Relaxed structures: Sc10Sn3Sb3

In Sc10Sn3Sb3, one Sb atom in 9 was replaced by Al or In. All runs used one cell of 48 atoms, in which the atoms and the lattice relaxed.

Sc10Sn3Sb3 (P31m), relaxed in r2SCAN:
{"group": "P31m", "cell": {"a": 8.424, "c": 6.016}, "sites": [["Sb", "3c", 0, 0.6101, 0.5], ["Sc", "2b", "1/3", "2/3", 0.2501], ["Sc", "2b", "1/3", "2/3", 0.7499], ["Sc", "3c", 0, 0.2419, 0.5001], ["Sc", "3c", 0, 0.7591, 0], ["Sn", "3c", 0, 0.3905, 0.9999]]}

Sc10Sn3Sb3 (P31m), relaxed in PBEsol:
{"group": "P31m", "cell": {"a": 8.349, "c": 5.926}, "sites": [["Sb", "3c", 0, 0.6087, 0.5], ["Sc", "2b", "1/3", "2/3", 0.2504], ["Sc", "2b", "1/3", "2/3", 0.7497], ["Sc", "3c", 0, 0.2408, 0.5001], ["Sc", "3c", 0, 0.7601, 0], ["Sn", "3c", 0, 0.392, 0]]}

Sc10Sn3Sb3 (P31m), relaxed in r2SCAN+D3(BJ):
{"group": "P31m", "cell": {"a": 8.376, "c": 5.966}, "sites": [["Sb", "3c", 0, 0.6098, 0.5], ["Sc", "2b", "1/3", "2/3", 0.2502], ["Sc", "2b", "1/3", "2/3", 0.7498], ["Sc", "3c", 0, 0.2413, 0.5001], ["Sc", "3c", 0, 0.7598, 0], ["Sn", "3c", 0, 0.3909, 0]]}

Sc10Sn3Sb3 (P31m), relaxed in HSE06:
{"group": "P31m", "cell": {"a": 8.401, "c": 6.009}, "sites": [["Sb", "3c", 0, 0.6098, 0.5], ["Sc", "2b", "1/3", "2/3", 0.2507], ["Sc", "2b", "1/3", "2/3", 0.7494], ["Sc", "3c", 0, 0.2412, 0.5001], ["Sc", "3c", 0, 0.7606, 0], ["Sn", "3c", 0, 0.3915, 0.9999]]}

Sc10Sn3Sb3 (P31m), relaxed in HISS:
{"group": "P31m", "cell": {"a": 8.383, "c": 6.005}, "sites": [["Sb", "3c", 0, 0.61, 0.5], ["Sc", "2b", "1/3", "2/3", 0.2506], ["Sc", "2b", "1/3", "2/3", 0.7494], ["Sc", "3c", 0, 0.2416, 0.5], ["Sc", "3c", 0, 0.7605, 0], ["Sn", "3c", 0, 0.3914, 0.9999]]}

Al substituting for Sb in Sc10Sn3Sb3 (P31m), 1 in 9, relaxed in r2SCAN:
48
Lattice="8.4031 0 6.0246 -4.2016 7.2896 6.0248 -4.2016 -7.2896 6.0248" pbc="T T T"
Sb -1.61 -2.837 3.015
Sc 1.08 -1.684 3.016
Sc -2.027 0 3.011
Al 3.361 0 3.024
Sc 1.08 1.684 3.016
Sb -1.61 2.837 3.015
Sn -2.563 -4.439 6.008
Sc -1.016 -1.751 6.027
Sn -3.293 0 6.025
Sc 2.005 0 5.984
Sn 5.09 0 5.965
Sc -1.016 1.751 6.027
Sn -2.563 4.439 6.008
Sn 1.632 -2.857 6.057
Sn 1.632 2.857 6.057
Sc -4.203 -2.438 7.526
Sc 4.225 -2.423 7.532
Sc -4.203 2.438 7.526
Sc 4.225 2.423 7.532
Sc -0.04 -4.899 7.552
Sc -0.04 4.899 7.552
Sb 2.551 -4.439 9.034
Sb -1.644 -2.84 9.036
Sc 1.013 -1.758 9.037
Sb -5.124 0 9.036
Sc -2.035 0 9.038
Sb 3.283 0 9.032
Sc 1.013 1.758 9.037
Sb -1.644 2.84 9.036
Sb 2.551 4.439 9.034
Sc -0.04 -4.888 10.531
Sc -4.188 -2.426 10.548
Sc 4.209 -2.43 10.535
Sc -4.188 2.426 10.548
Sc 4.209 2.43 10.535
Sc -0.04 4.888 10.531
Sn 1.637 -2.853 12.035
Sc -1.015 -1.748 12.045
Sc 2.015 0 12.049
Sc -1.015 1.748 12.045
Sn 1.637 2.853 12.035
Sc 3.186 -5.544 12.053
Sc -6.396 0 12.092
Sn -3.31 0 12.105
Sc 3.186 5.544 12.053
Sc 1.015 -1.769 15.057
Sc -2.031 0 15.062
Sc 1.015 1.769 15.057

Al substituting for Sb in Sc10Sn3Sb3 (P31m), 1 in 9, relaxed in PBEsol:
48
Lattice="8.3299 0 5.9365 -4.165 7.2247 5.9365 -4.165 -7.2247 5.9365" pbc="T T T"
Sb -1.603 -2.821 2.972
Sc 1.061 -1.666 2.972
Sc -2.003 0 2.965
Al 3.338 0 2.981
Sc 1.061 1.666 2.972
Sb -1.603 2.821 2.972
Sn -2.535 -4.389 5.92
Sc -1.004 -1.729 5.939
Sn -3.276 0 5.936
Sc 1.981 0 5.913
Sn 5.038 0 5.883
Sc -1.004 1.729 5.939
Sn -2.535 4.389 5.92
Sn 1.623 -2.842 5.969
Sn 1.623 2.842 5.969
Sc -0.038 -4.854 7.439
Sc -4.166 -2.416 7.417
Sc 4.187 -2.402 7.424
Sc -4.166 2.416 7.417
Sc 4.187 2.402 7.424
Sc -0.038 4.854 7.439
Sb 2.522 -4.391 8.901
Sb -1.634 -2.825 8.903
Sc 1.001 -1.736 8.906
Sb -5.069 0 8.902
Sc -2.01 0 8.907
Sb 3.265 0 8.901
Sc 1.001 1.736 8.906
Sb -1.634 2.825 8.903
Sb 2.522 4.391 8.901
Sc -0.037 -4.841 10.379
Sc -4.152 -2.403 10.39
Sc 4.172 -2.409 10.38
Sc -4.152 2.403 10.39
Sc 4.172 2.409 10.38
Sc -0.037 4.841 10.379
Sc 3.163 -5.501 11.877
Sn 1.629 -2.837 11.859
Sc -1.002 -1.727 11.867
Sc -6.346 0 11.898
Sn -3.288 0 11.922
Sc 1.991 0 11.872
Sc -1.002 1.727 11.867
Sn 1.629 2.837 11.859
Sc 3.163 5.501 11.877
Sc 1.003 -1.748 14.835
Sc -1.997 0 14.841
Sc 1.003 1.748 14.835

Al substituting for Sb in Sc10Sn3Sb3 (P31m), 1 in 9, relaxed in r2SCAN+D3(BJ):
48
Lattice="8.355 0 5.9741 -4.1776 7.2481 5.9742 -4.1776 -7.2481 5.9742" pbc="T T T"
Sb -1.6 -2.822 2.99
Sc 1.071 -1.67 2.991
Sc -2.01 0 2.984
Al 3.344 0 2.999
Sc 1.071 1.67 2.991
Sb -1.6 2.822 2.99
Sc 1.988 0 5.939
Sn 5.059 0 5.915
Sn -2.548 -4.411 5.957
Sn 1.624 -2.844 6.008
Sc -1.007 -1.736 5.976
Sn -3.277 0 5.975
Sc -1.007 1.736 5.976
Sn 1.624 2.844 6.008
Sn -2.548 4.411 5.957
Sc -0.041 -4.872 7.49
Sc -4.179 -2.424 7.463
Sc 4.202 -2.41 7.47
Sc -4.179 2.424 7.463
Sc 4.202 2.41 7.47
Sc -0.041 4.872 7.49
Sb 2.535 -4.413 8.958
Sb -1.635 -2.825 8.96
Sc 1.005 -1.743 8.962
Sb -5.093 0 8.96
Sc -2.019 0 8.963
Sb 3.266 0 8.956
Sc 1.005 1.743 8.962
Sb -1.635 2.825 8.96
Sb 2.535 4.413 8.958
Sc -0.041 -4.86 10.442
Sc 4.186 -2.417 10.445
Sc 4.186 2.417 10.445
Sc -0.041 4.86 10.442
Sc -4.164 -2.412 10.458
Sc -4.164 2.412 10.458
Sn 1.629 -2.839 11.933
Sc -1.007 -1.733 11.943
Sc 1.998 0 11.947
Sc -1.007 1.733 11.943
Sn 1.629 2.839 11.933
Sc 3.171 -5.518 11.952
Sc -6.365 0 11.986
Sn -3.293 0 12.003
Sc 3.171 5.518 11.952
Sc 1.006 -1.755 14.93
Sc -2.011 0 14.935
Sc 1.006 1.755 14.93

Al substituting for Sb in Sc10Sn3Sb3 (P31m), 1 in 9, relaxed in HSE06:
48
Lattice="8.3822 0 6.0162 -4.1912 7.2701 6.0164 -4.1912 -7.2701 6.0164" pbc="T T T"
Sb -1.608 -2.833 3.011
Sc 1.075 -1.677 3.011
Sc -2.019 0 3.008
Al 3.346 0 3.018
Sc 1.075 1.677 3.011
Sb -1.608 2.833 3.011
Sn -2.552 -4.419 5.999
Sc -1.008 -1.735 6.018
Sn -3.294 0 6.017
Sc 1.988 0 5.979
Sn 5.075 0 5.972
Sc -1.008 1.735 6.018
Sn -2.552 4.419 5.999
Sn 1.631 -2.857 6.052
Sn 1.631 2.857 6.052
Sc -0.04 -4.891 7.545
Sc -4.194 -2.432 7.52
Sc 4.215 -2.421 7.526
Sc -4.194 2.432 7.52
Sc 4.215 2.421 7.526
Sc -0.04 4.891 7.545
Sb 2.541 -4.426 9.023
Sb -1.64 -2.835 9.022
Sc 1.007 -1.748 9.024
Sb -5.108 0 9.023
Sc -2.024 0 9.022
Sb 3.278 0 9.02
Sc 1.007 1.748 9.024
Sb -1.64 2.835 9.022
Sb 2.541 4.426 9.023
Sc -0.042 -4.882 10.513
Sc -4.177 -2.424 10.528
Sc 4.2 -2.424 10.515
Sc -4.177 2.424 10.528
Sc 4.2 2.424 10.515
Sc -0.042 4.882 10.513
Sc 3.185 -5.538 12.035
Sn 1.636 -2.852 12.017
Sc -1.005 -1.732 12.028
Sc 1.998 0 12.031
Sc -1.005 1.732 12.028
Sn 1.636 2.852 12.017
Sc 3.185 5.538 12.035
Sc -6.393 0 12.072
Sn -3.305 0 12.075
Sc 1.009 -1.76 15.036
Sc -2.02 0 15.041
Sc 1.009 1.76 15.036

Al substituting for Sb in Sc10Sn3Sb3 (P31m), 1 in 9, relaxed in HISS:
48
Lattice="8.3657 0 6.0095 -4.183 7.2564 6.0097 -4.183 -7.2564 6.0097" pbc="T T T"
Sb -1.603 -2.825 3.006
Sc 1.074 -1.676 3.007
Sc -2.019 0 3.005
Al 3.338 0 3.014
Sc 1.074 1.676 3.007
Sb -1.603 2.825 3.006
Sn -2.548 -4.412 5.993
Sn 1.627 -2.85 6.043
Sc -1.006 -1.733 6.011
Sn -3.286 0 6.01
Sc 1.983 0 5.966
Sn 5.065 0 5.965
Sc -1.006 1.733 6.011
Sn 1.627 2.85 6.043
Sn -2.548 4.412 5.993
Sc -0.037 -4.879 7.538
Sc -4.186 -2.425 7.511
Sc 4.205 -2.417 7.518
Sc -4.186 2.425 7.511
Sc 4.205 2.417 7.518
Sc -0.037 4.879 7.538
Sb 2.54 -4.419 9.014
Sb -1.637 -2.828 9.012
Sc 1.006 -1.746 9.013
Sb -5.1 0 9.014
Sc -2.023 0 9.011
Sb 3.269 0 9.01
Sc 1.006 1.746 9.013
Sb -1.637 2.828 9.012
Sb 2.54 4.419 9.014
Sc -0.039 -4.871 10.5
Sc -4.169 -2.419 10.517
Sc 4.192 -2.419 10.503
Sc -4.169 2.419 10.517
Sc 4.192 2.419 10.503
Sc -0.039 4.871 10.5
Sc 3.178 -5.527 12.022
Sn 1.632 -2.845 12.005
Sc -1.003 -1.729 12.015
Sc 1.995 0 12.018
Sc -1.003 1.729 12.015
Sn 1.632 2.845 12.005
Sc 3.178 5.527 12.022
Sc -6.381 0 12.066
Sn -3.298 0 12.064
Sc 1.008 -1.758 15.02
Sc -2.02 0 15.026
Sc 1.008 1.758 15.02

In substituting for Sb in Sc10Sn3Sb3 (P31m), 1 in 9, relaxed in r2SCAN:
48
Lattice="8.4199 0 6.0335 -4.2101 7.2982 6.0337 -4.2101 -7.2982 6.0337" pbc="T T T"
Sb -1.633 -2.847 3.021
Sc 1.037 -1.725 3.018
Sc -2.035 0 3.019
In 3.345 0 3.021
Sc 1.037 1.725 3.018
Sb -1.633 2.847 3.021
Sn -2.569 -4.444 6.019
Sn 1.641 -2.855 6.049
Sc -1.018 -1.754 6.032
Sn -3.297 0 6.036
Sc 2.009 0 6.03
Sn 5.11 0 5.993
Sc -1.018 1.754 6.032
Sn 1.641 2.855 6.049
Sn -2.569 4.444 6.019
Sc -0.018 -4.864 7.542
Sc -4.21 -2.44 7.539
Sc 4.224 -2.422 7.546
Sc -4.21 2.44 7.539
Sc 4.224 2.422 7.546
Sc -0.018 4.864 7.542
Sb 2.562 -4.446 9.046
Sb -1.645 -2.843 9.05
Sb -5.132 0 9.045
Sc -2.038 0 9.048
Sb -1.645 2.843 9.05
Sb 2.562 4.446 9.046
Sc 1.016 -1.759 9.053
Sb 3.287 0 9.052
Sc 1.016 1.759 9.053
Sc -0.013 -4.858 10.563
Sc -4.201 -2.425 10.557
Sc 4.21 -2.431 10.556
Sc -4.201 2.425 10.557
Sc 4.21 2.431 10.556
Sc -0.013 4.858 10.563
Sc 3.191 -5.547 12.074
Sn 1.642 -2.851 12.068
Sc -1.019 -1.749 12.063
Sc -6.414 0 12.069
Sn -3.309 0 12.105
Sc 2.025 0 12.07
Sc -1.019 1.749 12.063
Sn 1.642 2.851 12.068
Sc 3.191 5.547 12.074
Sc 1.023 -1.773 15.079
Sc -1.994 0 15.084
Sc 1.023 1.773 15.079

In substituting for Sb in Sc10Sn3Sb3 (P31m), 1 in 9, relaxed in PBEsol:
48
Lattice="8.3461 0 5.9441 -4.1732 7.2327 5.9444 -4.1732 -7.2327 5.9444" pbc="T T T"
Sb -1.625 -2.831 2.977
Sc 1.02 -1.705 2.973
Sc -2.011 0 2.974
In 3.321 0 2.977
Sc 1.02 1.705 2.973
Sb -1.625 2.831 2.977
Sn -2.541 -4.394 5.93
Sc -1.006 -1.732 5.943
Sn -3.279 0 5.946
Sc 1.985 0 5.95
Sn 5.056 0 5.907
Sc -1.006 1.732 5.943
Sn -2.541 4.394 5.93
Sn 1.632 -2.839 5.958
Sn 1.632 2.839 5.958
Sc -0.017 -4.819 7.43
Sc -4.173 -2.418 7.429
Sc 4.186 -2.4 7.436
Sc -4.173 2.418 7.429
Sc 4.186 2.4 7.436
Sc -0.017 4.819 7.43
Sb 2.533 -4.398 8.912
Sb -1.635 -2.827 8.915
Sc 1.004 -1.738 8.919
Sb -5.076 0 8.91
Sc -2.013 0 8.914
Sb 3.268 0 8.919
Sc 1.004 1.738 8.919
Sb -1.635 2.827 8.915
Sb 2.533 4.398 8.912
Sc -0.011 -4.813 10.406
Sc -4.164 -2.402 10.398
Sc 4.172 -2.41 10.399
Sc -4.164 2.402 10.398
Sc 4.172 2.41 10.399
Sc -0.011 4.813 10.406
Sc 3.167 -5.504 11.895
Sn 1.634 -2.835 11.89
Sc -1.006 -1.728 11.884
Sc -6.363 0 11.882
Sn -3.289 0 11.924
Sc 2 0 11.891
Sc -1.006 1.728 11.884
Sn 1.634 2.835 11.89
Sc 3.167 5.504 11.895
Sc 1.01 -1.75 14.855
Sc -1.965 0 14.861
Sc 1.01 1.75 14.855

In substituting for Sb in Sc10Sn3Sb3 (P31m), 1 in 9, relaxed in r2SCAN+D3(BJ):
48
Lattice="8.3721 0 5.9827 -4.1862 7.2565 5.9829 -4.1862 -7.2565 5.9829" pbc="T T T"
Sb -1.624 -2.832 2.996
Sc 1.028 -1.71 2.993
Sc -2.019 0 2.993
In 3.326 0 2.996
Sc 1.028 1.71 2.993
Sb -1.624 2.832 2.996
Sn 5.079 0 5.943
Sn -2.553 -4.417 5.968
Sn 1.633 -2.841 5.998
Sc -1.01 -1.739 5.982
Sn -3.28 0 5.986
Sc 1.992 0 5.982
Sc -1.01 1.739 5.982
Sn 1.633 2.841 5.998
Sn -2.553 4.417 5.968
Sc -0.019 -4.836 7.479
Sc -4.187 -2.426 7.476
Sc 4.201 -2.408 7.483
Sc -4.187 2.426 7.476
Sc 4.201 2.408 7.483
Sc -0.019 4.836 7.479
Sb 2.546 -4.419 8.97
Sb -1.636 -2.828 8.974
Sc 1.008 -1.745 8.977
Sb -5.101 0 8.969
Sc -2.022 0 8.972
Sb 3.27 0 8.976
Sc 1.008 1.745 8.977
Sb -1.636 2.828 8.974
Sb 2.546 4.419 8.97
Sc -0.014 -4.83 10.473
Sc -4.177 -2.411 10.467
Sc 4.186 -2.418 10.466
Sc -4.177 2.411 10.467
Sc 4.186 2.418 10.466
Sc -0.014 4.83 10.473
Sc 3.175 -5.521 11.972
Sn 1.634 -2.837 11.966
Sc -1.01 -1.734 11.961
Sc -6.383 0 11.965
Sn -3.292 0 12.003
Sc 2.008 0 11.968
Sc -1.01 1.734 11.961
Sn 1.634 2.837 11.966
Sc 3.175 5.521 11.972
Sc 1.015 -1.759 14.952
Sc -1.975 0 14.957
Sc 1.015 1.759 14.952

In substituting for Sb in Sc10Sn3Sb3 (P31m), 1 in 9, relaxed in HSE06:
48
Lattice="8.3997 0 6.0249 -4.2 7.2787 6.0251 -4.2 -7.2787 6.0251" pbc="T T T"
Sb -1.632 -2.843 3.016
Sc 1.03 -1.718 3.013
Sc -2.026 0 3.016
In 3.335 0 3.017
Sc 1.03 1.718 3.013
Sb -1.632 2.843 3.016
Sn -2.559 -4.424 6.009
Sn 1.64 -2.855 6.042
Sc -1.01 -1.737 6.023
Sn -3.298 0 6.028
Sc 1.994 0 6.018
Sn 5.093 0 5.994
Sc -1.01 1.737 6.023
Sn 1.64 2.855 6.042
Sn -2.559 4.424 6.009
Sc -0.019 -4.853 7.534
Sc -4.201 -2.435 7.532
Sc 4.214 -2.417 7.54
Sc -4.201 2.435 7.532
Sc 4.214 2.417 7.54
Sc -0.019 4.853 7.534
Sb 2.552 -4.432 9.035
Sb -1.641 -2.839 9.036
Sc 1.01 -1.748 9.039
Sb -5.116 0 9.032
Sc -2.026 0 9.033
Sb 3.283 0 9.039
Sc 1.01 1.748 9.039
Sb -1.641 2.839 9.036
Sb 2.552 4.432 9.035
Sc -0.015 -4.848 10.545
Sc -4.191 -2.422 10.537
Sc 4.2 -2.426 10.536
Sc -4.191 2.422 10.537
Sc 4.2 2.426 10.536
Sc -0.015 4.848 10.545
Sn 1.642 -2.85 12.05
Sc -1.008 -1.733 12.046
Sc -1.008 1.733 12.046
Sn 1.642 2.85 12.05
Sc 3.189 -5.542 12.056
Sc -6.408 0 12.055
Sn -3.305 0 12.08
Sc 2.009 0 12.052
Sc 3.189 5.542 12.056
Sc 1.017 -1.765 15.058
Sc -1.98 0 15.063
Sc 1.017 1.765 15.058

In substituting for Sb in Sc10Sn3Sb3 (P31m), 1 in 9, relaxed in HISS:
48
Lattice="8.3835 0 6.0182 -4.1918 7.2642 6.0184 -4.1918 -7.2642 6.0184" pbc="T T T"
Sb -1.628 -2.835 3.012
Sc 1.029 -1.718 3.009
Sc -2.025 0 3.013
In 3.326 0 3.013
Sc 1.029 1.718 3.009
Sb -1.628 2.835 3.012
Sn -2.555 -4.417 6.004
Sn 1.635 -2.848 6.035
Sc -1.008 -1.734 6.015
Sn -3.289 0 6.021
Sc 1.991 0 6.007
Sn 5.084 0 5.989
Sc -1.008 1.734 6.015
Sn 1.635 2.848 6.035
Sn -2.555 4.417 6.004
Sc -0.017 -4.843 7.526
Sc -4.194 -2.429 7.524
Sc 4.205 -2.414 7.531
Sc -4.194 2.429 7.524
Sc 4.205 2.414 7.531
Sc -0.017 4.843 7.526
Sb 2.549 -4.425 9.026
Sb -1.637 -2.831 9.026
Sc 1.01 -1.746 9.028
Sb -5.108 0 9.022
Sc -2.024 0 9.021
Sb 3.275 0 9.029
Sc 1.01 1.746 9.028
Sb -1.637 2.831 9.026
Sb 2.549 4.425 9.026
Sc -0.014 -4.839 10.533
Sc -4.184 -2.419 10.526
Sc 4.193 -2.421 10.525
Sc -4.184 2.419 10.526
Sc 4.193 2.421 10.525
Sc -0.014 4.839 10.533
Sc 3.182 -5.53 12.044
Sn 1.638 -2.843 12.036
Sc -1.006 -1.729 12.033
Sc -6.395 0 12.047
Sc 2.007 0 12.039
Sc -1.006 1.729 12.033
Sn 1.638 2.843 12.036
Sc 3.182 5.53 12.044
Sn -3.297 0 12.065
Sc 1.017 -1.763 15.043
Sc -1.98 0 15.046
Sc 1.017 1.763 15.043
